Relaxed structures: Rb2Pb2H5Br

In Rb2Pb2H5Br, every Pb atom was replaced by Ge or Sn. Each began in the structure of Rb2Pb2H5Br, and the atoms and the lattice relaxed within its symmetry.

Rb2Pb2H5Br (P4/mmm), unstable to distortion according to a learned potential, relaxed in PBE (GPAW):
{"group": "P4/mmm", "cell": {"a": 4.679, "c": 11.16}, "sites": [["Br", "1b", 0, 0, 0.5], ["H", "1a", 0, 0, 0], ["H", "4i", 0, 0.5, 0.1678], ["Pb", "2g", 0, 0, 0.1891], ["Rb", "1c", 0.5, 0.5, 0], ["Rb", "1d", 0.5, 0.5, 0.5]]}

Rb2Pb2H5Br (P4/mmm), unstable to distortion according to a learned potential, relaxed in PBE+D3 (VASP):
{"group": "P4/mmm", "cell": {"a": 4.684, "c": 10.918}, "sites": [["Br", "1b", 0, 0, 0.5], ["H", "1a", 0, 0, 0], ["H", "4i", 0, 0.5, 0.1751], ["Pb", "2g", 0, 0, 0.1927], ["Rb", "1c", 0.5, 0.5, 0], ["Rb", "1d", 0.5, 0.5, 0.5]]}

Rb2Sn2H5Br (P4/mmm), unstable to distortion according to a learned potential, relaxed in PBE+D3 (VASP):
{"group": "P4/mmm", "cell": {"a": 4.566, "c": 10.568}, "sites": [["Br", "1b", 0, 0, 0.5], ["H", "1a", 0, 0, 0], ["H", "4i", 0, 0.5, 0.182], ["Rb", "1c", 0.5, 0.5, 0], ["Rb", "1d", 0.5, 0.5, 0.5], ["Sn", "2g", 0, 0, 0.1928]]}

Rb2Sn2H5Br (P4/mmm), held on the lattice of Rb2Pb2H5Br, relaxed in PBE (GPAW):
{"group": "P4/mmm", "cell": {"a": 4.677, "c": 11.211}, "sites": [["Br", "1b", 0, 0, 0.5], ["H", "1a", 0, 0, 0], ["H", "4i", 0, 0.5, 0.1638], ["Rb", "1c", 0.5, 0.5, 0], ["Rb", "1d", 0.5, 0.5, 0.5], ["Sn", "2g", 0, 0, 0.1816]]}
